Crystal record: PtAl6Si2 (P-62m)

PtAl6Si2 was modelled from IrAl6Si2 (P-62m) by replacing Ir by Pt.

Method
Structure relaxed by r2SCAN in our DFT code. Relaxed separately: PBEsol (our DFT code) and the machine-learned potential MACE-MPA-0.

Computing times, on virtual CPUs of a shared AMD EPYC server
Method | k-points | One run
r2SCAN (our DFT code) | 6×6×9 | 26 s on 1 CPU
PBEsol (our DFT code) | 6×6×9 | 19 s on 1 CPU
rSCAN (GPAW) | 6×6×9 | not given
MS-B86bl (VASP) | 6×6×9 | not given
HSE06 (our DFT code) | 6×6×9 | 44 s on 4 CPUs
HISS (our DFT code) | 6×6×9 | 50 s on 4 CPUs
MACE-MPA-0 | n/a | under 1 s on 1 CPU
One run is the wall time to compute the 9-atom cell from scratch, at fixed geometry with those k-points, plus any analysis of its bands, orbitals and charges, which differs between methods.

The resistivity is only the part that phonons cause in a perfect, ordered crystal, by the Boltzmann equation with harmonic phonons and no thermal expansion. In tests, half of 74 compounds measured 1.1 to 2 times r2SCAN's value, or 1.2 to 2.1 times PBEsol's, in part from their defects. A quarter measured more, carbides often several times as much, and a few about a third less than was computed. Spin-orbit coupling is left out, and can matter with Pt: in tests with Ta, W, Re, Ir and Pt, leaving it out put the resistivity 4 to 36% low. The mean over directions is the inverse of the mean conductivity, and is near a polycrystal's value.

Properties
Method | Formation energy (eV/atom) | Volume per atom (Å³) | Resistivity from phonons at 300 K (mean over directions), in μΩ cm | Bulk modulus (GPa)
r2SCAN | −0.246 | 16.07 | 15.2 | n/a
PBEsol | −0.288 | 16.09 | 19.6 | 105
MACE-MPA-0 | −0.247 | 16.34 | n/a | 99

It has no band gap in r2SCAN. It has none in HSE06 or HISS either.

Stability
At 0 K, r2SCAN finds no imaginary vibration in a supercell of 144 atoms, though MACE-MPA-0 finds a vibration that is very soft or unstable.

Structure
The crystal is hexagonal (P-62m). Its primitive cell in fractional coordinates:
a, b, c = 6.634, 6.634, 3.795 Å; α, β, γ = 90°, 90°, 120°
Al 0.3912 0 0
Al 0.6088 0.6088 0
Al 0 0.3912 0
Al 0.7415 0 0.5
Al 0.2585 0.2585 0.5
Al 0 0.7415 0.5
Si 0.3333 0.6667 0.5
Si 0.6667 0.3333 0.5
Pt 0 0 0